Orthorhombic KGe3P3 from first principles

This crystal was derived from NaGe3P3 (Pmc21) by replacing Na by K.

LDA: plane-wave DFT (VASP), gave the structure
HSE06@PBE: hybrid DFT (GPAW), at the LDA geometry
SevenNet-l3i5: machine-learned potential, relaxed for itself
r2SCAN+D3(BJ): meta-GGA DFT (GPAW), at the LDA geometry

Computing times, on virtual CPUs of a shared server
Method | k-points | One run
LDA (VASP) | 7×3×3 | not given
r2SCAN+D3(BJ) (GPAW) | 7×3×3 | 6.8 min on 8 CPUs
HSE06@PBE (GPAW) | 4×2×2 | 2.7 min on 4 CPUs
SevenNet-l3i5 | n/a | under 1 s on 1 CPU
One run is the wall time to compute the 14-atom cell from scratch, at fixed geometry with those k-points, plus any analysis of its bands, orbitals and charges, which differs between methods.

The formation energy's elemental references include orthorhombic P.

Band gap (eV): LDA gives 0.93, HSE06@PBE gives 1.63, r2SCAN+D3(BJ) gives 1.24
Formation energy (eV/atom): LDA gives −0.202, SevenNet-l3i5 gives −0.232
Volume per atom (Å³): LDA gives 23.99, SevenNet-l3i5 gives 25.66
Bulk modulus (GPa): SevenNet-l3i5 gives 17
Harmonic-mean electron mass (m_e): LDA gives 0.431

In LDA the gap is indirect; the valence edge is mainly Ge p and P p; the conduction edge is mainly Ge s and P p.

At 0 K, SevenNet-l3i5 finds no imaginary vibration in a supercell of 56 atoms.

Orthorhombic, Pmc21 (No. 26), with a = 3.612 Å, b = 8.931 Å, c = 10.411 Å
K 2a (0, 0.389, 0.4942)
P 2a (0, 0.217, 0.2182), 2b (1/2, 0.075, 0.4952), 2b (1/2, 0.668, 0.4181)
Ge 2a (0, 0.744, 0.2841), 2a (0, 0.012, 0.3584), 2b (1/2, 0.163, 0.0853)